Relaxed structures: CaZn2P2

Biaxial strain was applied to CaZn2P2 in the (0001) plane. Positive strain is tensile. The atoms and the rest of the lattice relaxed, so that the only stress is the imposed one.

CaZn2P2 (P-3m1), relaxed in SCAN (GPAW):
{"group": "P-3m1", "cell": {"a": 4.001, "c": 6.802}, "sites": [["Ca", "1a", 0, 0, 0], ["P", "2d", "1/3", "2/3", 0.2643], ["Zn", "2d", "1/3", "2/3", 0.6326]]}

CaZn2P2 (P-3m1), -2% biaxial strain in the (0001) plane, relaxed in PBEsol (VASP):
{"group": "P-3m1", "cell": {"a": 3.907, "c": 6.809}, "sites": [["Ca", "1a", 0, 0, 0], ["P", "2d", "1/3", "2/3", 0.2614], ["Zn", "2d", "1/3", "2/3", 0.6306]]}

CaZn2P2 (P-3m1), -2% biaxial strain in the (0001) plane, relaxed in PBEsol+D3(BJ) (GPAW):
{"group": "P-3m1", "cell": {"a": 3.86, "c": 6.701}, "sites": [["Ca", "1a", 0, 0, 0], ["P", "2d", "1/3", "2/3", 0.2595], ["Zn", "2d", "1/3", "2/3", 0.6299]]}

CaZn2P2 (P-3m1), -2% biaxial strain in the (0001) plane, relaxed in SCAN (GPAW):
{"group": "P-3m1", "cell": {"a": 3.921, "c": 6.874}, "sites": [["Ca", "1a", 0, 0, 0], ["P", "2d", "1/3", "2/3", 0.2641], ["Zn", "2d", "1/3", "2/3", 0.6303]]}

CaZn2P2 (P-3m1), -2% biaxial strain in the (0001) plane, relaxed in LDA (CP2K):
{"group": "P-3m1", "cell": {"a": 3.875, "c": 6.728}, "sites": [["Ca", "1a", 0, 0, 0], ["P", "2d", "1/3", "2/3", 0.2607], ["Zn", "2d", "1/3", "2/3", 0.6309]]}

CaZn2P2 (P-3m1), -1% biaxial strain in the (0001) plane, relaxed in PBEsol (VASP):
{"group": "P-3m1", "cell": {"a": 3.947, "c": 6.771}, "sites": [["Ca", "1a", 0, 0, 0], ["P", "2d", "1/3", "2/3", 0.2615], ["Zn", "2d", "1/3", "2/3", 0.632]]}

CaZn2P2 (P-3m1), -1% biaxial strain in the (0001) plane, relaxed in PBEsol+D3(BJ) (GPAW):
{"group": "P-3m1", "cell": {"a": 3.899, "c": 6.662}, "sites": [["Ca", "1a", 0, 0, 0], ["P", "2d", "1/3", "2/3", 0.2596], ["Zn", "2d", "1/3", "2/3", 0.6316]]}

CaZn2P2 (P-3m1), -1% biaxial strain in the (0001) plane, relaxed in SCAN (GPAW):
{"group": "P-3m1", "cell": {"a": 3.961, "c": 6.838}, "sites": [["Ca", "1a", 0, 0, 0], ["P", "2d", "1/3", "2/3", 0.2642], ["Zn", "2d", "1/3", "2/3", 0.6315]]}

CaZn2P2 (P-3m1), -1% biaxial strain in the (0001) plane, relaxed in LDA (CP2K):
{"group": "P-3m1", "cell": {"a": 3.915, "c": 6.691}, "sites": [["Ca", "1a", 0, 0, 0], ["P", "2d", "1/3", "2/3", 0.2608], ["Zn", "2d", "1/3", "2/3", 0.6324]]}

CaZn2P2 (P-3m1), +1% biaxial strain in the (0001) plane, relaxed in PBEsol (VASP):
{"group": "P-3m1", "cell": {"a": 4.026, "c": 6.695}, "sites": [["Ca", "1a", 0, 0, 0], ["P", "2d", "1/3", "2/3", 0.2615], ["Zn", "2d", "1/3", "2/3", 0.6343]]}

CaZn2P2 (P-3m1), +1% biaxial strain in the (0001) plane, relaxed in PBEsol+D3(BJ) (GPAW):
{"group": "P-3m1", "cell": {"a": 3.978, "c": 6.586}, "sites": [["Ca", "1a", 0, 0, 0], ["P", "2d", "1/3", "2/3", 0.2595], ["Zn", "2d", "1/3", "2/3", 0.6345]]}

CaZn2P2 (P-3m1), +1% biaxial strain in the (0001) plane, relaxed in SCAN (GPAW):
{"group": "P-3m1", "cell": {"a": 4.041, "c": 6.765}, "sites": [["Ca", "1a", 0, 0, 0], ["P", "2d", "1/3", "2/3", 0.2643], ["Zn", "2d", "1/3", "2/3", 0.6334]]}

CaZn2P2 (P-3m1), +1% biaxial strain in the (0001) plane, relaxed in LDA (CP2K):
{"group": "P-3m1", "cell": {"a": 3.994, "c": 6.617}, "sites": [["Ca", "1a", 0, 0, 0], ["P", "2d", "1/3", "2/3", 0.2609], ["Zn", "2d", "1/3", "2/3", 0.6352]]}

CaZn2P2 (P-3m1), +2% biaxial strain in the (0001) plane, relaxed in PBEsol (VASP):
{"group": "P-3m1", "cell": {"a": 4.066, "c": 6.657}, "sites": [["Ca", "1a", 0, 0, 0], ["P", "2d", "1/3", "2/3", 0.2614], ["Zn", "2d", "1/3", "2/3", 0.6353]]}

CaZn2P2 (P-3m1), +2% biaxial strain in the (0001) plane, relaxed in PBEsol+D3(BJ) (GPAW):
{"group": "P-3m1", "cell": {"a": 4.017, "c": 6.548}, "sites": [["Ca", "1a", 0, 0, 0], ["P", "2d", "1/3", "2/3", 0.2594], ["Zn", "2d", "1/3", "2/3", 0.6358]]}

CaZn2P2 (P-3m1), +2% biaxial strain in the (0001) plane, relaxed in SCAN (GPAW):
{"group": "P-3m1", "cell": {"a": 4.081, "c": 6.729}, "sites": [["Ca", "1a", 0, 0, 0], ["P", "2d", "1/3", "2/3", 0.2642], ["Zn", "2d", "1/3", "2/3", 0.6341]]}

CaZn2P2 (P-3m1), +2% biaxial strain in the (0001) plane, relaxed in LDA (CP2K):
{"group": "P-3m1", "cell": {"a": 4.034, "c": 6.58}, "sites": [["Ca", "1a", 0, 0, 0], ["P", "2d", "1/3", "2/3", 0.261], ["Zn", "2d", "1/3", "2/3", 0.6364]]}

CaZn2P2 (P-3m1), +2% biaxial strain in the (0001) plane, other dimensions held, relaxed in PBEsol (VASP):
{"group": "P-3m1", "cell": {"a": 4.066, "c": 6.733}, "sites": [["Ca", "1a", 0, 0, 0], ["P", "2d", "1/3", "2/3", 0.2625], ["Zn", "2d", "1/3", "2/3", 0.6345]]}

CaZn2P2 (P-3m1), +2% biaxial strain in the (0001) plane, other dimensions held, relaxed in PBEsol+D3(BJ) (GPAW):
{"group": "P-3m1", "cell": {"a": 4.017, "c": 6.624}, "sites": [["Ca", "1a", 0, 0, 0], ["P", "2d", "1/3", "2/3", 0.2606], ["Zn", "2d", "1/3", "2/3", 0.6348]]}

CaZn2P2 (P-3m1), +2% biaxial strain in the (0001) plane, other dimensions held, relaxed in SCAN (GPAW):
{"group": "P-3m1", "cell": {"a": 4.081, "c": 6.802}, "sites": [["Ca", "1a", 0, 0, 0], ["P", "2d", "1/3", "2/3", 0.2652], ["Zn", "2d", "1/3", "2/3", 0.6335]]}

CaZn2P2 (P-3m1), +2% biaxial strain in the (0001) plane, other dimensions held, relaxed in LDA (CP2K):
{"group": "P-3m1", "cell": {"a": 4.034, "c": 6.654}, "sites": [["Ca", "1a", 0, 0, 0], ["P", "2d", "1/3", "2/3", 0.262], ["Zn", "2d", "1/3", "2/3", 0.6352]]}
